Computed properties of Cs3RbAuI2Cl (Pm)

Cs3RbAuI2Cl was built from Rb4AuI2Cl (P2/m) by replacing 75% of the Rb by Cs in an ordered pattern.

Our DFT code relaxed the cell in r2SCAN, with our DFT code's soft PAW datasets, plane waves to 500 eV, Gaussian smearing of 0.02 eV. That geometry also served for the hybrid HSE06 (Quantum ESPRESSO). A copy was also relaxed with PBEsol (our DFT code).

Computing times, on virtual CPUs of a shared AMD EPYC server
Method | k-points | One run
r2SCAN (our DFT code) | 3×5×3 | 2.5 min on 1 CPU
PBEsol (our DFT code) | 3×5×3 | 57 s on 1 CPU
DSH (our DFT code) | 2×3×2 | 2.8 min on 1 CPU
HSE06 (Quantum ESPRESSO) | 2×3×2 | not given
One run is the wall time to compute the 8-atom cell from scratch, at fixed geometry with those k-points, plus any analysis of its bands, orbitals and charges, which differs between methods. One run of DSH (our DFT code) leaves out the run for its permittivity.

The HSE06 k-mesh misses a band edge, which was reached by a step of 0.12 eV along the r2SCAN bands. Spin-orbit coupling is left out of the properties listed below, though the crystal holds I. The formation energy's elemental references include the I2 molecule.

data_Cs3RbAuI2Cl
_symmetry_space_group_name_H-M 'Pm'
_symmetry_Int_Tables_number 6
_cell_length_a 9.031
_cell_length_b 5.196
_cell_length_c 9.037
_cell_angle_alpha 90
_cell_angle_beta 109.31
_cell_angle_gamma 90
loop_
_atom_site_label
_atom_site_fract_x
_atom_site_fract_y
_atom_site_fract_z
Cl1 0.9907 0.5 0.4902
Cs1 0.2261 0 0.7366
Rb1 0.7716 0 0.2638
Cs2 0.2266 0.5 0.248
Cs3 0.774 0.5 0.7522
I1 0.5097 0.5 0.0088
I2 0.5051 0 0.4959
Au1 0.9962 0 0.0045

Property | r2SCAN | HSE06 | PBEsol
Band gap (eV) | 3.72 | 4.03 | 3.34
Formation energy (eV/atom) | −1.562 | n/a | −1.361
Volume per atom (Å³) | 50.03 | n/a | 47.39
Bulk modulus (GPa) | n/a | n/a | 11

In r2SCAN the gap is indirect; the valence edge is mainly Au s. The hybrid DSH in our DFT code disagrees on the band gap, giving 5.06 eV.

At 0 K, r2SCAN finds a vibration that is very soft or unstable. Its r2SCAN energy of mixing from Rb4AuI2Cl and Cs4AuI2Cl in the P2/m structure is +4 meV/atom.